Relaxed structures: TaMoNiAl

In TaMoNiAl, every Ta atom was replaced by Ti, Nb or W. Each began in the structure of TaMoNiAl, and the atoms and the lattice relaxed within its symmetry.

TaMoNiAl (F-43m), relaxed in SOGGA11 (VASP):
{"group": "F-43m", "cell": {"a": 6.237}, "sites": [["Al", "4b", 0, 0, 0.5], ["Mo", "4c", 0.25, 0.25, 0.25], ["Ni", "4d", 0.25, 0.25, 0.75], ["Ta", "4a", 0, 0, 0]]}

TiMoNiAl (F-43m), relaxed in SOGGA11 (VASP):
{"group": "F-43m", "cell": {"a": 6.156}, "sites": [["Al", "4b", 0, 0, 0.5], ["Mo", "4c", 0.25, 0.25, 0.25], ["Ni", "4d", 0.25, 0.25, 0.75], ["Ti", "4a", 0, 0, 0]]}

TiMoNiAl (F-43m), relaxed in LDA (VASP):
{"group": "F-43m", "cell": {"a": 5.986}, "sites": [["Al", "4b", 0, 0, 0.5], ["Mo", "4c", 0.25, 0.25, 0.25], ["Ni", "4d", 0.25, 0.25, 0.75], ["Ti", "4a", 0, 0, 0]]}

NbMoNiAl (F-43m), relaxed in PBEsol (our DFT code):
{"group": "F-43m", "cell": {"a": 6.137}, "sites": [["Al", "4b", 0, 0, 0.5], ["Mo", "4c", 0.25, 0.25, 0.25], ["Nb", "4a", 0, 0, 0], ["Ni", "4d", 0.25, 0.25, 0.75]]}

NbMoNiAl (F-43m), relaxed in SOGGA11 (VASP):
{"group": "F-43m", "cell": {"a": 6.218}, "sites": [["Al", "4b", 0, 0, 0.5], ["Mo", "4d", 0.25, 0.25, 0.75], ["Nb", "4a", 0, 0, 0], ["Ni", "4c", 0.25, 0.25, 0.25]]}

NbMoNiAl (F-43m), relaxed in LDA (VASP):
{"group": "F-43m", "cell": {"a": 6.096}, "sites": [["Al", "4b", 0, 0, 0.5], ["Mo", "4d", 0.25, 0.25, 0.75], ["Nb", "4a", 0, 0, 0], ["Ni", "4c", 0.25, 0.25, 0.25]]}

NbMoNiAl (F-43m), relaxed in HSE06 (our DFT code):
{"group": "F-43m", "cell": {"a": 6.159}, "sites": [["Al", "4b", 0, 0, 0.5], ["Mo", "4d", 0.25, 0.25, 0.75], ["Nb", "4a", 0, 0, 0], ["Ni", "4c", 0.25, 0.25, 0.25]]}

WMoNiAl (F-43m), relaxed in r2SCAN (our DFT code):
{"group": "F-43m", "cell": {"a": 6.097}, "sites": [["Al", "4b", 0, 0, 0.5], ["Mo", "4c", 0.25, 0.25, 0.25], ["Ni", "4d", 0.25, 0.25, 0.75], ["W", "4a", 0, 0, 0]]}

WMoNiAl (F-43m), relaxed in SOGGA11 (VASP):
{"group": "F-43m", "cell": {"a": 6.157}, "sites": [["Al", "4b", 0, 0, 0.5], ["Mo", "4c", 0.25, 0.25, 0.25], ["Ni", "4d", 0.25, 0.25, 0.75], ["W", "4a", 0, 0, 0]]}

WMoNiAl (F-43m), relaxed in HSE06 (our DFT code):
{"group": "F-43m", "cell": {"a": 6.086}, "sites": [["Al", "4b", 0, 0, 0.5], ["Mo", "4c", 0.25, 0.25, 0.25], ["Ni", "4d", 0.25, 0.25, 0.75], ["W", "4a", 0, 0, 0]]}

WMoNiAl (F-43m), held on the lattice of TaMoNiAl, spin-polarized, relaxed in r2SCAN (our DFT code):
{"group": "F-43m", "cell": {"a": 6.166}, "sites": [["Al", "4b", 0, 0, 0.5], ["Mo", "4c", 0.25, 0.25, 0.25], ["Ni", "4d", 0.25, 0.25, 0.75], ["W", "4a", 0, 0, 0]]}

WMoNiAl (F-43m), held on the lattice of TaMoNiAl, spin-polarized, relaxed in PBEsol (our DFT code):
{"group": "F-43m", "cell": {"a": 6.136}, "sites": [["Al", "4b", 0, 0, 0.5], ["Mo", "4d", 0.25, 0.25, 0.75], ["Ni", "4c", 0.25, 0.25, 0.25], ["W", "4a", 0, 0, 0]]}

WMoNiAl (F-43m), held on the lattice of TaMoNiAl, spin-polarized, relaxed in SOGGA11 (VASP):
{"group": "F-43m", "cell": {"a": 6.237}, "sites": [["Al", "4b", 0, 0, 0.5], ["Mo", "4d", 0.25, 0.25, 0.75], ["Ni", "4c", 0.25, 0.25, 0.25], ["W", "4a", 0, 0, 0]]}

WMoNiAl (F-43m), held on the lattice of TaMoNiAl, spin-polarized, relaxed in LDA (VASP):
{"group": "F-43m", "cell": {"a": 6.097}, "sites": [["Al", "4b", 0, 0, 0.5], ["Mo", "4d", 0.25, 0.25, 0.75], ["Ni", "4c", 0.25, 0.25, 0.25], ["W", "4a", 0, 0, 0]]}

WMoNiAl (F-43m), held on the lattice of TaMoNiAl, spin-polarized, relaxed in HSE06 (our DFT code):
{"group": "F-43m", "cell": {"a": 6.158}, "sites": [["Al", "4b", 0, 0, 0.5], ["Mo", "4c", 0.25, 0.25, 0.25], ["Ni", "4d", 0.25, 0.25, 0.75], ["W", "4a", 0, 0, 0]]}
